Relaxed structures: ZrTa2NbN4

Films of ZrTa2NbN4 with (110) faces were cut to different thicknesses. Each has the bulk's composition, and bare surfaces. The in-plane lattice was held at the bulk's, and all atoms relaxed.

ZrTa2NbN4 (P4mm), relaxed in r2SCAN:
{"group": "P4mm", "cell": {"a": 3.108, "c": 9.102}, "sites": [["N", "1a", 0, 0, 0.4904], ["N", "1a", 0, 0, 0.9798], ["N", "1b", 0.5, 0.5, 0.2674], ["N", "1b", 0.5, 0.5, 0.7625], ["Nb", "1b", 0.5, 0.5, 0.0116], ["Ta", "1a", 0, 0, 0.7366], ["Ta", "1b", 0.5, 0.5, 0.5146], ["Zr", "1a", 0, 0, 0.2373]]}

ZrTa2NbN4 (P4mm), relaxed in PBEsol:
{"group": "P4mm", "cell": {"a": 3.104, "c": 8.955}, "sites": [["N", "1a", 0, 0, 0.4936], ["N", "1a", 0, 0, 0.9846], ["N", "1b", 0.5, 0.5, 0.2629], ["N", "1b", 0.5, 0.5, 0.7591], ["Nb", "1b", 0.5, 0.5, 0.0087], ["Ta", "1a", 0, 0, 0.7404], ["Ta", "1b", 0.5, 0.5, 0.5107], ["Zr", "1a", 0, 0, 0.24]]}

The (110) surface of ZrTa2NbN4 (P4mm), 4.4 Å film, relaxed in r2SCAN:
16
Lattice="9.1026 0 0 0 4.3956 0 0 0 15.1947" pbc="T T F"
N 2.327 0 6.306
N 0.051 2.198 6.293
N 4.473 2.198 6.408
Zr 6.888 2.198 6.459
N 6.776 0 6.598
Nb 0.11 0 6.665
Ta 4.486 0 6.659
Ta 2.197 2.198 6.661
Ta 2.197 0 8.533
Nb 0.11 2.198 8.53
Ta 4.486 2.198 8.536
N 6.776 2.198 8.597
Zr 6.888 0 8.736
N 4.473 0 8.787
N 0.051 0 8.902
N 2.327 2.198 8.888

The (110) surface of ZrTa2NbN4 (P4mm), 4.4 Å film, relaxed in PBEsol:
16
Lattice="8.9554 0 0 0 4.3895 0 0 0 15.1947" pbc="T T F"
N 2.264 0 6.396
N 6.687 0 6.404
N 0.055 2.195 6.375
N 4.42 2.195 6.403
Zr 6.738 2.195 6.526
Nb 0.019 0 6.634
Ta 4.472 0 6.646
Ta 2.211 2.195 6.632
Ta 4.472 2.195 8.549
Ta 2.211 0 8.563
Nb 0.019 2.195 8.561
Zr 6.738 0 8.668
N 0.055 0 8.82
N 4.42 0 8.791
N 2.264 2.195 8.798
N 6.687 2.195 8.791

The (110) surface of ZrTa2NbN4 (P4mm), 8.8 Å film, relaxed in r2SCAN:
32
Lattice="9.1026 0 0 0 4.3956 0 0 0 19.5842" pbc="T T F"
N 0.075 2.198 6.229
N 2.29 0 6.286
N 6.662 0 6.395
N 4.482 2.198 6.394
Zr 6.935 2.198 6.482
Nb 0.148 0 6.637
Ta 4.409 0 6.677
Ta 2.188 2.198 6.663
Ta 2.381 0 8.619
Ta 4.451 2.198 8.612
N 6.696 2.198 8.624
Nb 9.022 2.198 8.581
N 0.178 0 8.732
Zr 6.958 0 8.691
N 4.643 0 8.754
N 2.2 2.198 8.75
N 2.2 0 10.834
N 4.643 2.198 10.83
N 0.178 2.198 10.853
Zr 6.958 2.198 10.893
Ta 4.451 0 10.972
N 6.696 0 10.96
Nb 9.022 0 11.003
Ta 2.381 2.198 10.965
Ta 2.188 0 12.921
Nb 0.148 2.198 12.947
Ta 4.409 2.198 12.908
Zr 6.935 0 13.102
N 4.482 0 13.19
N 6.662 2.198 13.189
N 2.29 2.198 13.299
N 0.075 0 13.356

The (110) surface of ZrTa2NbN4 (P4mm), 8.8 Å film, relaxed in PBEsol:
32
Lattice="8.9554 0 0 0 4.3895 0 0 0 19.5842" pbc="T T F"
N 2.259 0 6.309
N 0.069 2.195 6.271
N 4.404 2.195 6.333
N 6.658 0 6.366
Zr 6.748 2.195 6.479
Nb 0.076 0 6.641
Ta 4.402 0 6.67
Ta 2.199 2.195 6.661
Ta 2.241 0 8.612
Ta 4.467 2.195 8.595
N 6.688 2.195 8.626
Nb 8.942 2.195 8.587
N 0.071 0 8.747
Zr 6.758 0 8.683
N 4.463 0 8.762
N 2.243 2.195 8.761
N 2.243 0 10.823
N 0.071 2.195 10.837
N 4.463 2.195 10.822
Zr 6.758 2.195 10.901
Ta 4.467 0 10.989
N 6.688 0 10.959
Nb 8.942 0 10.997
Ta 2.241 2.195 10.972
Ta 2.199 0 12.923
Nb 0.076 2.195 12.943
Ta 4.402 2.195 12.914
Zr 6.748 0 13.105
N 6.658 2.195 13.219
N 0.069 0 13.313
N 4.404 0 13.251
N 2.259 2.195 13.275

The (110) surface of ZrTa2NbN4 (P4mm), 11.0 Å film, relaxed in r2SCAN:
40
Lattice="9.1026 0 0 0 4.3956 0 0 0 21.7789" pbc="T T F"
N 0.068 2.198 6.229
N 2.27 0 6.292
N 6.697 0 6.407
N 4.448 2.198 6.453
Zr 6.946 2.198 6.484
Nb 0.122 0 6.658
Ta 4.359 0 6.72
Ta 2.161 2.198 6.689
Ta 2.41 0 8.649
N 6.65 2.198 8.617
Nb 8.99 2.198 8.606
N 0.233 0 8.711
Zr 6.978 0 8.695
N 2.126 2.198 8.733
Ta 4.435 2.198 8.715
N 4.699 0 8.759
N 2.252 0 10.889
Ta 4.496 0 10.889
N 6.703 0 10.889
Nb 9.004 0 10.889
N 0.163 2.198 10.889
Ta 2.431 2.198 10.889
N 4.672 2.198 10.889
Zr 6.943 2.198 10.889
N 4.699 0 13.02
N 2.126 2.198 13.046
N 0.233 0 13.068
Ta 2.41 0 13.13
Zr 6.978 0 13.084
Ta 4.435 2.198 13.064
N 6.65 2.198 13.162
Nb 8.99 2.198 13.173
Nb 0.122 0 15.121
Ta 4.359 0 15.059
Ta 2.161 2.198 15.09
N 4.448 2.198 15.326
Zr 6.946 2.198 15.295
N 6.697 0 15.372
N 2.27 0 15.487
N 0.068 2.198 15.55

The (110) surface of ZrTa2NbN4 (P4mm), 11.0 Å film, relaxed in PBEsol:
40
Lattice="8.9554 0 0 0 4.3895 0 0 0 21.7789" pbc="T T F"
N 0.063 2.195 6.303
N 2.24 0 6.368
N 6.635 0 6.372
N 4.394 2.195 6.415
Zr 6.762 2.195 6.508
Nb 0.052 0 6.693
Ta 4.376 0 6.718
Ta 2.171 2.195 6.722
N 6.585 2.195 8.635
N 0.177 0 8.736
Ta 2.353 0 8.693
Zr 6.837 0 8.689
Ta 4.389 2.195 8.704
Nb 8.857 2.195 8.664
N 4.587 0 8.753
N 2.123 2.195 8.752
N 2.197 0 10.889
Ta 4.429 0 10.889
N 6.632 0 10.889
Nb 8.877 0 10.889
N 0.144 2.195 10.889
Ta 2.351 2.195 10.889
N 4.556 2.195 10.889
Zr 6.81 2.195 10.889
N 0.177 0 13.043
N 4.587 0 13.026
N 2.123 2.195 13.027
Ta 2.353 0 13.086
Zr 6.837 0 13.09
Ta 4.389 2.195 13.075
N 6.585 2.195 13.144
Nb 8.857 2.195 13.115
Nb 0.052 0 15.086
Ta 4.376 0 15.061
Ta 2.171 2.195 15.057
Zr 6.762 2.195 15.271
N 2.24 0 15.411
N 6.635 0 15.407
N 4.394 2.195 15.364
N 0.063 2.195 15.476
